CaCdZn2Br8 (P-1)

This crystal was built from CdZnBr4 (C2/m; itself made from CdCl2 by substitution) by replacing 50% of the Cd by Ca in an ordered pattern.

Method
The geometry is from PBE+D3(BJ) (VASP, 450 eV cutoff) under symmetry constraints. Single-point runs followed with the hybrid HSE06 (VASP). Values from the machine-learned potential PET-OMAD-S+D3(BJ) follow a separate relaxation.

Computing times, on virtual CPUs of a shared server
Method | k-points | One run
PBE+D3(BJ) (VASP) | 4×4×4 | not given
GLLB-SC (GPAW) | 4×4×4 | 4.9 min on 4 CPUs
HSE06 (VASP) | 2×2×2 | not given
PET-OMAD-S+D3(BJ) | n/a | under 1 s on 1 CPU
One run is the wall time to compute the 12-atom cell from scratch, at fixed geometry with those k-points, plus any analysis of its bands, orbitals and charges, which differs between methods.

The formation energy's elemental references include the Br2 molecule.

Structure
The crystal is triclinic (P-1). Its primitive cell in extended XYZ format, in Å:
12
Lattice="6.3534 1.9437 -0.0219 -0.0004 7.7759 0.0014 -1.25 -3.8867 6.7352" pbc="T T T"
Zn 0 0 0
Zn 0 3.888 0.001
Br 3.938 5.79 4.334
Br 3.942 1.987 4.337
Br 0.419 -1.943 6.023
Br 0.404 1.946 5.969
Br 4.684 7.776 0.692
Br 4.699 3.887 0.746
Br 1.165 0.042 2.381
Br 1.161 3.846 2.378
Ca -0.625 -1.943 3.368
Cd -0.625 1.945 3.368

Properties
Band gap (eV): PBE+D3(BJ) gives 2.89, HSE06 gives 4.15
Formation energy (eV/atom): PBE+D3(BJ) gives −1.325, PET-OMAD-S+D3(BJ) gives −1.352
Volume per atom (Å³): PBE+D3(BJ) gives 27.71, PET-OMAD-S+D3(BJ) gives 25.65
Bulk modulus (GPa): PET-OMAD-S+D3(BJ) gives 26

In PBE+D3(BJ) the gap is indirect; the valence edge is mainly Br p; the conduction edge is mainly Zn s, Br p and Br s.

Stability
At 0 K, PET-OMAD-S+D3(BJ) finds no imaginary vibration in a supercell of 24 atoms.